Relaxed structures: CdO

One point defect at a time was put into CdO: O vacancy; Cd vacancy; Cd interstitial. The perfect cell has 36 atoms. Its lattice was held, and the atoms relaxed.

A neutral O vacancy in CdO (P63mc), 36-atom cell, relaxed in PBEsol (VASP):
{"group": "R3m", "cell": {"a": 10.913, "c": 17.061}, "sites": [["Cd", "3a", 0, 0, 0.2947], ["Cd", "3a", 0, 0, 0.6106], ["Cd", "3a", 0, 0, 0.9421], ["Cd", "9b", 0.1004, 0.2008, 0.4377], ["Cd", "9b", 0.1092, 0.5546, 0.4422], ["Cd", "9b", 0.1106, 0.2211, 0.1121], ["Cd", "18c", 0.0004, 0.3325, 0.6089], ["O", "3a", 0, 0, 0.0721], ["O", "3a", 0, 0, 0.7394], ["O", "9b", 0.1077, 0.2153, 0.2429], ["O", "9b", 0.1101, 0.2203, 0.568], ["O", "9b", 0.1104, 0.5552, 0.5721], ["O", "18c", 0.001, 0.329, 0.4065]]}

A neutral Cd vacancy in CdO (P63mc), 36-atom cell, spin-polarized, relaxed in PBEsol (VASP):
{"group": "R3m", "cell": {"a": 10.913, "c": 17.061}, "sites": [["Cd", "3a", 0, 0, 0.5948], ["Cd", "3a", 0, 0, 0.9381], ["Cd", "9b", 0.1055, 0.5528, 0.1121], ["Cd", "9b", 0.1083, 0.2167, 0.1129], ["Cd", "9b", 0.11, 0.22, 0.7686], ["Cd", "18c", 0.0068, 0.3346, 0.9428], ["O", "3a", 0, 0, 0.0674], ["O", "3a", 0, 0, 0.4567], ["O", "3a", 0, 0, 0.728], ["O", "9b", 0.096, 0.548, 0.9047], ["O", "9b", 0.0995, 0.5498, 0.245], ["O", "9b", 0.1101, 0.2202, 0.8996], ["O", "18c", 0.0002, 0.3364, 0.7392]]}
